Relaxed structures: RuGe

Biaxial strain was applied to RuGe in the (001) plane. Positive strain is tensile. The atoms and the rest of the lattice relaxed, so that the only stress is the imposed one.

RuGe (P213), -0.75% biaxial strain in the (001) plane, relaxed in PBEsol (Quantum ESPRESSO):
{"group": "P2_12_12_1", "cell": {"a": 4.792, "b": 4.792, "c": 4.871}, "sites": [["Ge", "4a", 0.0895, 0.0876, 0.0852], ["Ru", "4a", 0.1207, 0.6181, 0.8796]]}

RuGe (P213), +0.75% biaxial strain in the (001) plane, relaxed in PBEsol (Quantum ESPRESSO):
{"group": "P2_12_12_1", "cell": {"a": 4.787, "b": 4.864, "c": 4.864}, "sites": [["Ge", "4a", 0.089, 0.0851, 0.0868], ["Ru", "4a", 0.1201, 0.6199, 0.8776]]}

RuGe (P213), +1.5% biaxial strain in the (001) plane, other dimensions held, relaxed in PBEsol (Quantum ESPRESSO):
{"group": "P2_12_12_1", "cell": {"a": 4.828, "b": 4.9, "c": 4.9}, "sites": [["Ge", "4a", 0.088, 0.0841, 0.086], ["Ru", "4a", 0.1222, 0.6221, 0.8755]]}
